Relaxed structures: NbVF6

A uniaxial stress strained NbVF6 along [110]. Positive strain is tensile. The atoms and the rest of the lattice relaxed, so that the only stress is the imposed one.

NbVF6 (I4/mmm), -0.5% uniaxial strain along [110], spin-polarized, relaxed in PBEsol:
{"group": "Fmmm", "cell": {"a": 7.919, "b": 7.939, "c": 7.981}, "sites": [["F", "8g", 0.249, 0, 0.5], ["F", "8h", 0, 0.2485, 0.5], ["F", "8i", 0, 0, 0.2513], ["Nb", "4a", 0, 0, 0], ["V", "4b", 0, 0, 0.5]]}

NbVF6 (I4/mmm), -0.5% uniaxial strain along [110], spin-polarized, relaxed in HSE06:
{"group": "Fmmm", "cell": {"a": 8.055, "b": 8.065, "c": 8.107}, "sites": [["F", "8g", 0.24, 0, 0], ["F", "8h", 0, 0.2472, 0], ["F", "8i", 0, 0, 0.2466], ["Nb", "4a", 0, 0, 0], ["V", "4b", 0, 0, 0.5]]}

NbVF6 (I4/mmm), +0.5% uniaxial strain along [110], spin-polarized, relaxed in PBEsol:
{"group": "Fmmm", "cell": {"a": 7.912, "b": 7.977, "c": 8.019}, "sites": [["F", "8g", 0.2492, 0, 0.5], ["F", "8h", 0, 0.2487, 0.5], ["F", "8i", 0, 0, 0.251], ["Nb", "4a", 0, 0, 0], ["V", "4b", 0, 0, 0.5]]}

NbVF6 (I4/mmm), +0.5% uniaxial strain along [110], spin-polarized, relaxed in r2SCAN:
{"group": "Fmmm", "cell": {"a": 7.968, "b": 8.07, "c": 8.113}, "sites": [["F", "8g", 0.2448, 0, 0], ["F", "8h", 0, 0.2497, 0], ["F", "8i", 0, 0, 0.2493], ["Nb", "4a", 0, 0, 0], ["V", "4b", 0, 0, 0.5]]}

NbVF6 (I4/mmm), +0.5% uniaxial strain along [110], spin-polarized, relaxed in HSE06:
{"group": "Fmmm", "cell": {"a": 8.049, "b": 8.104, "c": 8.146}, "sites": [["F", "8g", 0.2401, 0, 0], ["F", "8h", 0, 0.2466, 0], ["F", "8i", 0, 0, 0.2461], ["Nb", "4a", 0, 0, 0], ["V", "4b", 0, 0, 0.5]]}

NbVF6 (I4/mmm), +1% uniaxial strain along [110], spin-polarized, relaxed in PBEsol:
{"group": "Fmmm", "cell": {"a": 7.909, "b": 7.976, "c": 8.059}, "sites": [["F", "8g", 0.2493, 0, 0.5], ["F", "8h", 0, 0.2488, 0.5], ["F", "8i", 0, 0, 0.2507], ["Nb", "4a", 0, 0, 0], ["V", "4b", 0, 0, 0.5]]}

NbVF6 (I4/mmm), +1% uniaxial strain along [110], spin-polarized, relaxed in HSE06:
{"group": "Fmmm", "cell": {"a": 8.047, "b": 8.1, "c": 8.186}, "sites": [["F", "8g", 0.2402, 0, 0], ["F", "8h", 0, 0.2467, 0], ["F", "8i", 0, 0, 0.2455], ["Nb", "4a", 0, 0, 0], ["V", "4b", 0, 0, 0.5]]}

NbVF6 (I4/mmm), +1% uniaxial strain along [110], other dimensions held, spin-polarized, relaxed in PBEsol:
{"group": "Fmmm", "cell": {"a": 7.916, "b": 7.979, "c": 8.059}, "sites": [["F", "8g", 0.2493, 0, 0.5], ["F", "8h", 0, 0.2488, 0.5], ["F", "8i", 0, 0, 0.2507], ["Nb", "4a", 0, 0, 0], ["V", "4b", 0, 0, 0.5]]}

NbVF6 (I4/mmm), +1% uniaxial strain along [110], other dimensions held, spin-polarized, relaxed in HSE06:
{"group": "Fmmm", "cell": {"a": 8.051, "b": 8.105, "c": 8.186}, "sites": [["F", "8g", 0.2401, 0, 0], ["F", "8h", 0, 0.2466, 0], ["F", "8i", 0, 0, 0.2455], ["Nb", "4a", 0, 0, 0], ["V", "4b", 0, 0, 0.5]]}
